Relaxed structures: Au3Ag7In2

In Au3Ag7In2, one Ag atom in 28 (site 1 of 7) was replaced by Li, Zn or Pb. All runs used one cell of 48 atoms, in which the atoms and the lattice relaxed.

Li substituting for Ag (site 1 of 7) in Au3Ag7In2 (P3m1), 1 in 28, relaxed in r2SCAN:
{"group": "P3m1", "cell": {"a": 6.003, "c": 28.164}, "sites": [["Ag", "1a", 0, 0, 0.4126], ["Ag", "1b", "1/3", "2/3", 0.331], ["Ag", "1b", "1/3", "2/3", 0.6684], ["Ag", "1b", "1/3", "2/3", 0.8319], ["Ag", "1c", "2/3", "1/3", 0.2497], ["Ag", "1c", "2/3", "1/3", 0.9142], ["Ag", "3d", 0.1669, 0.3337, 0.2493], ["Ag", "3d", 0.1673, 0.3346, 0.9131], ["Ag", "3d", 0.3324, 0.1662, 0.331], ["Ag", "3d", 0.3327, 0.1663, 0.6684], ["Ag", "3d", 0.3346, 0.1673, 0.8325], ["Ag", "3d", 0.5003, 0.0006, 0.4123], ["Ag", "3d", 0.5013, 0.0026, 0.0865], ["Au", "1a", 0, 0, 0.7505], ["Au", "1b", "1/3", "2/3", 0.167], ["Au", "1c", "2/3", "1/3", 0.5869], ["Au", "3d", 0.1668, 0.3336, 0.5867], ["Au", "3d", 0.3306, 0.1653, 0.167], ["Au", "3d", 0.5003, 0.0005, 0.75], ["In", "1b", "1/3", "2/3", 0.0015], ["In", "1b", "1/3", "2/3", 0.5001], ["In", "3d", 0.3318, 0.1659, 0.0007], ["In", "3d", 0.3335, 0.1667, 0.5004], ["Li", "1a", 0, 0, 0.0924]]}

Li substituting for Ag (site 1 of 7) in Au3Ag7In2 (P3m1), 1 in 28, relaxed in PBEsol:
{"group": "P3m1", "cell": {"a": 5.922, "c": 27.917}, "sites": [["Ag", "1a", 0, 0, 0.4126], ["Ag", "1b", "1/3", "2/3", 0.3309], ["Ag", "1b", "1/3", "2/3", 0.6686], ["Ag", "1b", "1/3", "2/3", 0.8321], ["Ag", "1c", "2/3", "1/3", 0.2499], ["Ag", "1c", "2/3", "1/3", 0.9144], ["Ag", "3d", 0.1669, 0.3337, 0.2493], ["Ag", "3d", 0.1673, 0.3345, 0.9134], ["Ag", "3d", 0.3325, 0.1662, 0.331], ["Ag", "3d", 0.3329, 0.1665, 0.6686], ["Ag", "3d", 0.3344, 0.1672, 0.8326], ["Ag", "3d", 0.5002, 0.0004, 0.4124], ["Ag", "3d", 0.5011, 0.0022, 0.0862], ["Au", "1a", 0, 0, 0.7506], ["Au", "1b", "1/3", "2/3", 0.167], ["Au", "1c", "2/3", "1/3", 0.5868], ["Au", "3d", 0.1668, 0.3335, 0.5867], ["Au", "3d", 0.3315, 0.1657, 0.1672], ["Au", "3d", 0.5002, 0.0004, 0.7503], ["In", "1b", "1/3", "2/3", 0.0012], ["In", "1b", "1/3", "2/3", 0.4996], ["In", "3d", 0.3319, 0.1659, 0.0006], ["In", "3d", 0.3334, 0.1667, 0.4998], ["Li", "1a", 0, 0, 0.092]]}

Zn substituting for Ag (site 1 of 7) in Au3Ag7In2 (P3m1), 1 in 28, relaxed in r2SCAN:
{"group": "P3m1", "cell": {"a": 5.989, "c": 28.307}, "sites": [["Ag", "1a", 0, 0, 0.4124], ["Ag", "1b", "1/3", "2/3", 0.3312], ["Ag", "1b", "1/3", "2/3", 0.6684], ["Ag", "1b", "1/3", "2/3", 0.8318], ["Ag", "1c", "2/3", "1/3", 0.2497], ["Ag", "1c", "2/3", "1/3", 0.913], ["Ag", "3d", 0.0002, 0.5001, 0.4124], ["Ag", "3d", 0.0002, 0.5001, 0.0864], ["Ag", "3d", 0.1663, 0.3326, 0.2498], ["Ag", "3d", 0.1672, 0.3343, 0.9126], ["Ag", "3d", 0.3333, 0.1667, 0.3313], ["Ag", "3d", 0.3334, 0.1667, 0.6683], ["Ag", "3d", 0.3336, 0.1668, 0.832], ["Au", "1a", 0, 0, 0.7498], ["Au", "1b", "1/3", "2/3", 0.1684], ["Au", "1c", "2/3", "1/3", 0.5868], ["Au", "3d", 0.1666, 0.3332, 0.5868], ["Au", "3d", 0.3329, 0.1665, 0.1675], ["Au", "3d", 0.5002, 0.0003, 0.7498], ["In", "1b", "1/3", "2/3", 0.0001], ["In", "1b", "1/3", "2/3", 0.5005], ["In", "3d", 0.3318, 0.1659, 0.0007], ["In", "3d", 0.3333, 0.1666, 0.5003], ["Zn", "1a", 0, 0, 0.0941]]}

Zn substituting for Ag (site 1 of 7) in Au3Ag7In2 (P3m1), 1 in 28, relaxed in PBEsol:
{"group": "P3m1", "cell": {"a": 5.913, "c": 28.027}, "sites": [["Ag", "1a", 0, 0, 0.4126], ["Ag", "1b", "1/3", "2/3", 0.3312], ["Ag", "1b", "1/3", "2/3", 0.6684], ["Ag", "1b", "1/3", "2/3", 0.8319], ["Ag", "1c", "2/3", "1/3", 0.25], ["Ag", "1c", "2/3", "1/3", 0.9132], ["Ag", "3d", 0.0001, 0.5001, 0.4125], ["Ag", "3d", 0.1664, 0.3329, 0.2498], ["Ag", "3d", 0.1672, 0.3344, 0.913], ["Ag", "3d", 0.3332, 0.1666, 0.3313], ["Ag", "3d", 0.3334, 0.1667, 0.6684], ["Ag", "3d", 0.3335, 0.1668, 0.8322], ["Ag", "3d", 0.5001, 0.0002, 0.0862], ["Au", "1a", 0, 0, 0.7501], ["Au", "1b", "1/3", "2/3", 0.1682], ["Au", "1c", "2/3", "1/3", 0.5867], ["Au", "3d", 0.1667, 0.3333, 0.5867], ["Au", "3d", 0.3335, 0.1668, 0.1677], ["Au", "3d", 0.5001, 0.0003, 0.7501], ["In", "1b", "1/3", "2/3", 0.0002], ["In", "1b", "1/3", "2/3", 0.4999], ["In", "3d", 0.332, 0.166, 0.0003], ["In", "3d", 0.3333, 0.1667, 0.4998], ["Zn", "1a", 0, 0, 0.0937]]}

Pb substituting for Ag (site 1 of 7) in Au3Ag7In2 (P3m1), 1 in 28, relaxed in r2SCAN (doubtful: the cells may differ in a second way, such as a distortion that only some of them made, so their differences needn't come from the stated change):
{"group": "P3m1", "cell": {"a": 5.952, "c": 29.641}, "sites": [["Ag", "1a", 0, 0, 0.4177], ["Ag", "1b", "1/3", "2/3", 0.34], ["Ag", "1b", "1/3", "2/3", 0.6623], ["Ag", "1b", "1/3", "2/3", 0.8193], ["Ag", "1c", "2/3", "1/3", 0.2617], ["Ag", "1c", "2/3", "1/3", 0.896], ["Ag", "3d", 0.1662, 0.3323, 0.2623], ["Ag", "3d", 0.1671, 0.3343, 0.8965], ["Ag", "3d", 0.333, 0.1665, 0.6625], ["Ag", "3d", 0.3333, 0.1666, 0.8186], ["Ag", "3d", 0.3337, 0.1669, 0.3399], ["Ag", "3d", 0.5001, 0.0002, 0.4178], ["Ag", "3d", 0.5014, 0.0029, 0.1056], ["Au", "1a", 0, 0, 0.7408], ["Au", "1b", "1/3", "2/3", 0.1848], ["Au", "1c", "2/3", "1/3", 0.5844], ["Au", "3d", 0.0004, 0.5002, 0.7405], ["Au", "3d", 0.1665, 0.333, 0.5843], ["Au", "3d", 0.3307, 0.1653, 0.1834], ["In", "1b", "1/3", "2/3", 0.0256], ["In", "1b", "1/3", "2/3", 0.5019], ["In", "3d", 0.3334, 0.1667, 0.5015], ["In", "3d", 0.3338, 0.1669, 0.9799], ["Pb", "1a", 0, 0, 0.0872]]}

Pb substituting for Ag (site 1 of 7) in Au3Ag7In2 (P3m1), 1 in 28, relaxed in PBEsol:
{"group": "P3m1", "cell": {"a": 5.935, "c": 28.298}, "sites": [["Ag", "1a", 0, 0, 0.4154], ["Ag", "1b", "1/3", "2/3", 0.3345], ["Ag", "1b", "1/3", "2/3", 0.6669], ["Ag", "1b", "1/3", "2/3", 0.8278], ["Ag", "1c", "2/3", "1/3", 0.256], ["Ag", "1c", "2/3", "1/3", 0.9066], ["Ag", "3d", 0.0001, 0.5, 0.4149], ["Ag", "3d", 0.1671, 0.3343, 0.254], ["Ag", "3d", 0.1692, 0.3383, 0.9082], ["Ag", "3d", 0.3314, 0.1657, 0.3348], ["Ag", "3d", 0.3321, 0.1661, 0.828], ["Ag", "3d", 0.3329, 0.1664, 0.6668], ["Ag", "3d", 0.5027, 0.0053, 0.0895], ["Au", "1a", 0, 0, 0.7474], ["Au", "1b", "1/3", "2/3", 0.1719], ["Au", "1c", "2/3", "1/3", 0.5861], ["Au", "3d", 0.1665, 0.3329, 0.5862], ["Au", "3d", 0.3411, 0.1705, 0.1743], ["Au", "3d", 0.5003, 0.0005, 0.7472], ["In", "1b", "1/3", "2/3", 0.006], ["In", "1b", "1/3", "2/3", 0.5012], ["In", "3d", 0.3333, 0.1666, 0.5007], ["In", "3d", 0.3362, 0.1681, 0.9921], ["Pb", "1a", 0, 0, 0.0902]]}
